Relaxed structures: Ho2O2Se

In Ho2O2Se, every Se atom was replaced by S or Te. Each began in the structure of Ho2O2Se, and the atoms and the lattice relaxed within its symmetry.

Ho2O2Se (P-3m1), spin-polarized, relaxed in PBEsol (VASP):
{"group": "P-3m1", "cell": {"a": 3.782, "c": 6.766}, "sites": [["Ho", "2d", "1/3", "2/3", 0.2917], ["O", "2d", "1/3", "2/3", 0.6249], ["Se", "1a", 0, 0, 0]]}

Ho2O2S (P-3m1), spin-polarized, relaxed in PBEsol (VASP):
{"group": "P-3m1", "cell": {"a": 3.75, "c": 6.513}, "sites": [["Ho", "2d", "1/3", "2/3", 0.2816], ["O", "2d", "1/3", "2/3", 0.6285], ["S", "1a", 0, 0, 0]]}

Ho2O2Te (P-3m1), spin-polarized, relaxed in PBEsol (VASP):
{"group": "P-3m1", "cell": {"a": 3.801, "c": 7.41}, "sites": [["Ho", "2d", "1/3", "2/3", 0.3127], ["O", "2d", "1/3", "2/3", 0.6183], ["Te", "1a", 0, 0, 0]]}

Ho2O2Te (P-3m1), held on the lattice of Ho2O2Se, spin-polarized, relaxed in PBEsol (VASP):
{"group": "P-3m1", "cell": {"a": 3.782, "c": 6.767}, "sites": [["Ho", "2d", "1/3", "2/3", 0.304], ["O", "2d", "1/3", "2/3", 0.6255], ["Te", "1a", 0, 0, 0]]}
